Relaxed structures: Si3N4

Biaxial strain was applied to Si3N4 in the (001) plane. Positive strain is tensile. The atoms and the rest of the lattice relaxed, so that the only stress is the imposed one.

Si3N4 (I-43d), +0.5% biaxial strain in the (001) plane, relaxed in PBEsol (VASP):
{"group": "I-42d", "cell": {"a": 6.489, "c": 6.422}, "sites": [["N", "16e", 0.0314, 0.2191, 0.3444], ["Si", "4b", 0, 0, 0.5], ["Si", "8d", 0.1256, 0.75, 0.125]]}

Si3N4 (I-43d), +0.5% biaxial strain in the (001) plane, relaxed in r2SCAN (VASP):
{"group": "I-42d", "cell": {"a": 6.473, "c": 6.41}, "sites": [["N", "16e", 0.0318, 0.2186, 0.3439], ["Si", "4b", 0, 0, 0.5], ["Si", "8d", 0.1255, 0.75, 0.125]]}

Si3N4 (I-43d), +1% biaxial strain in the (001) plane, relaxed in PBEsol (VASP):
{"group": "I-42d", "cell": {"a": 6.521, "c": 6.387}, "sites": [["N", "16e", 0.032, 0.219, 0.3446], ["Si", "4b", 0, 0, 0.5], ["Si", "8d", 0.1261, 0.75, 0.125]]}

Si3N4 (I-43d), +1% biaxial strain in the (001) plane, relaxed in r2SCAN (VASP):
{"group": "I-42d", "cell": {"a": 6.506, "c": 6.377}, "sites": [["N", "16e", 0.0324, 0.2186, 0.3441], ["Si", "4b", 0, 0, 0.5], ["Si", "8d", 0.1259, 0.75, 0.125]]}

Si3N4 (I-43d), +1.5% biaxial strain in the (001) plane, relaxed in PBEsol (VASP):
{"group": "I-42d", "cell": {"a": 6.553, "c": 6.353}, "sites": [["N", "16e", 0.0325, 0.219, 0.3448], ["Si", "4b", 0, 0, 0.5], ["Si", "8d", 0.1265, 0.75, 0.125]]}

Si3N4 (I-43d), +1.5% biaxial strain in the (001) plane, relaxed in r2SCAN (VASP):
{"group": "I-42d", "cell": {"a": 6.538, "c": 6.346}, "sites": [["N", "16e", 0.0329, 0.2185, 0.3443], ["Si", "4b", 0, 0, 0.5], ["Si", "8d", 0.1264, 0.75, 0.125]]}

Si3N4 (I-43d), +1.5% biaxial strain in the (001) plane, other dimensions held, relaxed in PBEsol (VASP):
{"group": "I-42d", "cell": {"a": 6.553, "c": 6.457}, "sites": [["N", "16e", 0.0325, 0.2182, 0.3436], ["Si", "4b", 0, 0, 0.5], ["Si", "8d", 0.1258, 0.75, 0.125]]}

Si3N4 (I-43d), +1.5% biaxial strain in the (001) plane, other dimensions held, relaxed in r2SCAN (VASP):
{"group": "I-42d", "cell": {"a": 6.538, "c": 6.441}, "sites": [["N", "16e", 0.0328, 0.2179, 0.3432], ["Si", "4b", 0, 0, 0.5], ["Si", "8d", 0.1257, 0.75, 0.125]]}
